Relaxed structures: WTiV2O8

In WTiV2O8, every V atom was replaced by Nb, Mo or Ta. Each began in the structure of WTiV2O8, and the atoms and the lattice relaxed within its symmetry.

WTiV2O8 (Cm), spin-polarized, relaxed in PBEsol (VASP):
{"group": "Cm", "cell": {"a": 12.125, "b": 3.848, "c": 6.408, "beta": 106.97}, "sites": [["O", "2a", 0.0557, 0.5, 0.3519], ["O", "2a", 0.1296, 0, 0.6896], ["O", "2a", 0.1455, 0.5, 0.0066], ["O", "2a", 0.2398, 0, 0.3457], ["O", "2a", 0.2605, 0.5, 0.6506], ["O", "2a", 0.3551, 0, 0.9977], ["O", "2a", 0.374, 0.5, 0.304], ["O", "2a", 0.4418, 0, 0.6343], ["Ti", "2a", 0.2907, 0, 0.7016], ["V", "2a", 0.1067, 0.5, 0.7227], ["V", "2a", 0.201, 0.5, 0.2946], ["W", "2a", 0.3996, 0, 0.3008]]}

WTiNb2O8 (Cm), relaxed in r2SCAN (VASP):
{"group": "Cm", "cell": {"a": 12.764, "b": 3.893, "c": 6.655, "beta": 111.42}, "sites": [["Nb", "2a", 0.3021, 0, 0.7217], ["Nb", "2a", 0.4077, 0, 0.3405], ["O", "2a", 0.0652, 0.5, 0.3353], ["O", "2a", 0.1186, 0, 0.6679], ["O", "2a", 0.1482, 0.5, 0.9846], ["O", "2a", 0.2348, 0, 0.3452], ["O", "2a", 0.2638, 0.5, 0.652], ["O", "2a", 0.3546, 0, 0.0105], ["O", "2a", 0.371, 0.5, 0.3374], ["O", "2a", 0.4428, 0, 0.6817], ["Ti", "2a", 0.1969, 0.5, 0.2636], ["W", "2a", 0.0943, 0.5, 0.6597]]}

WTiNb2O8 (Cm), relaxed in PBEsol (VASP):
{"group": "Cm", "cell": {"a": 12.503, "b": 3.912, "c": 6.601, "beta": 110.91}, "sites": [["Nb", "2a", 0.0934, 0.5, 0.6587], ["Nb", "2a", 0.2051, 0.5, 0.2818], ["O", "2a", 0.0576, 0.5, 0.3214], ["O", "2a", 0.1246, 0, 0.6637], ["O", "2a", 0.1506, 0.5, 0.991], ["O", "2a", 0.2292, 0, 0.3517], ["O", "2a", 0.2668, 0.5, 0.6559], ["O", "2a", 0.3476, 0, 0.013], ["O", "2a", 0.3902, 0.5, 0.3303], ["O", "2a", 0.4346, 0, 0.6646], ["Ti", "2a", 0.3003, 0, 0.7334], ["W", "2a", 0.4, 0, 0.3344]]}

WTiMo2O8 (Cm), relaxed in PBEsol (VASP):
{"group": "Cm", "cell": {"a": 12.096, "b": 3.94, "c": 6.475, "beta": 110.86}, "sites": [["Mo", "2a", 0.1012, 0.5, 0.6698], ["Mo", "2a", 0.216, 0.5, 0.2879], ["O", "2a", 0.0624, 0.5, 0.3314], ["O", "2a", 0.1087, 0, 0.67], ["O", "2a", 0.158, 0.5, 0.9935], ["O", "2a", 0.2219, 0, 0.3288], ["O", "2a", 0.2728, 0.5, 0.651], ["O", "2a", 0.3427, 0, 0.0134], ["O", "2a", 0.396, 0.5, 0.3309], ["O", "2a", 0.4317, 0, 0.6609], ["Ti", "2a", 0.2881, 0, 0.7262], ["W", "2a", 0.4004, 0, 0.3362]]}

WTiTa2O8 (Cm), relaxed in PBEsol (VASP):
{"group": "Cm", "cell": {"a": 12.492, "b": 3.925, "c": 6.609, "beta": 111.07}, "sites": [["O", "2a", 0.0598, 0.5, 0.3256], ["O", "2a", 0.1233, 0, 0.6658], ["O", "2a", 0.1516, 0.5, 0.9889], ["O", "2a", 0.226, 0, 0.3488], ["O", "2a", 0.2655, 0.5, 0.6526], ["O", "2a", 0.3483, 0, 0.012], ["O", "2a", 0.3896, 0.5, 0.3298], ["O", "2a", 0.4357, 0, 0.668], ["Ta", "2a", 0.0933, 0.5, 0.6587], ["Ta", "2a", 0.2078, 0.5, 0.2836], ["Ti", "2a", 0.3012, 0, 0.7336], ["W", "2a", 0.3979, 0, 0.3327]]}

WTiTa2O8 (Cm), held on the lattice of WTiV2O8, relaxed in r2SCAN (VASP):
{"group": "Cm", "cell": {"a": 12.285, "b": 3.86, "c": 6.435, "beta": 106.66}, "sites": [["O", "2a", 0.0672, 0.5, 0.3268], ["O", "2a", 0.1043, 0, 0.6684], ["O", "2a", 0.1538, 0.5, 0.9852], ["O", "2a", 0.2374, 0, 0.3505], ["O", "2a", 0.2722, 0.5, 0.6471], ["O", "2a", 0.3466, 0, 0.0166], ["O", "2a", 0.3808, 0.5, 0.331], ["O", "2a", 0.4361, 0, 0.6758], ["Ta", "2a", 0.2872, 0, 0.726], ["Ta", "2a", 0.4112, 0, 0.3456], ["Ti", "2a", 0.2041, 0.5, 0.2628], ["W", "2a", 0.0991, 0.5, 0.6642]]}

WTiTa2O8 (Cm), held on the lattice of WTiV2O8, relaxed in PBEsol (VASP):
{"group": "Cm", "cell": {"a": 12.125, "b": 3.848, "c": 6.408, "beta": 106.97}, "sites": [["O", "2a", 0.0607, 0.5, 0.3199], ["O", "2a", 0.1177, 0, 0.665], ["O", "2a", 0.1552, 0.5, 0.983], ["O", "2a", 0.2245, 0, 0.3529], ["O", "2a", 0.2661, 0.5, 0.65], ["O", "2a", 0.3448, 0, 0.0157], ["O", "2a", 0.3967, 0.5, 0.3318], ["O", "2a", 0.4347, 0, 0.6756], ["Ta", "2a", 0.0919, 0.5, 0.6564], ["Ta", "2a", 0.2125, 0.5, 0.2777], ["Ti", "2a", 0.2963, 0, 0.7364], ["W", "2a", 0.399, 0, 0.3356]]}
